Crystal record: Fe5Co2Pd3 (P4/mmm)

Fe5Co2Pd3 was built from Fe5Co2Ni3 (P4/mmm; itself made from NiFe by substitution) by replacing Ni by Pd.

How was it computed?
PBE: plane-wave DFT, gave the structure
MACE-MPA-0: machine-learned potential, relaxed for itself
r2SCAN: meta-GGA DFT, at the PBE geometry

Computing times, on virtual CPUs of a shared Intel Xeon (Granite Rapids) server
Method | k-points | One run
PBE | 13×13×2 | 3.2 min on 2 CPUs
r2SCAN | 13×13×2 | 1.8 min on 4 CPUs
MACE-MPA-0 | n/a | under 1 s on 1 CPU
One run is the wall time to compute the 10-atom cell from scratch, at fixed geometry with those k-points, plus any analysis of its bands, orbitals and charges, which differs between methods.

Bulk Fe5Co2Pd3 was computed with parallel spins. At its relaxed geometry under PBE, the lower of two antiparallel starts ends within 15 meV per magnetic atom, so the true order is left open.

Where are the atoms?
The crystal is tetragonal (P4/mmm). Its primitive cell in JSON:
{"lattice_angstrom": [[2.7411, 0.0, 0.0], [0.0, 2.7411, 0.0], [0.0, 0.0, 17.2542]], "species": ["Fe", "Fe", "Fe", "Fe", "Fe", "Co", "Co", "Pd", "Pd", "Pd"], "fractional": [[0.0, 0.0, 0.7162], [0.0, 0.0, 0.8916], [0.0, 0.0, 0.1084], [0.0, 0.0, 0.2838], [0.0, 0.0, 0.5], [0.5, 0.5, 0.8037], [0.5, 0.5, 0.1963], [0.5, 0.5, 0.0], [0.5, 0.5, 0.3919], [0.5, 0.5, 0.6081]]}

What does the calculation predict?
Formation energy (eV/atom): PBE gives −0.028, MACE-MPA-0 gives −0.014
Spin moment per atom (μB): PBE gives 1.89, r2SCAN gives 2.02
Volume per atom (Å³): PBE gives 12.96, MACE-MPA-0 gives 13.12
Bulk modulus (GPa): MACE-MPA-0 gives 163

It has no band gap in PBE, and the states at the Fermi level are mainly Fe d.

What is known of its stability?
At 0 K, MACE-MPA-0 finds no imaginary vibration in a supercell of 40 atoms.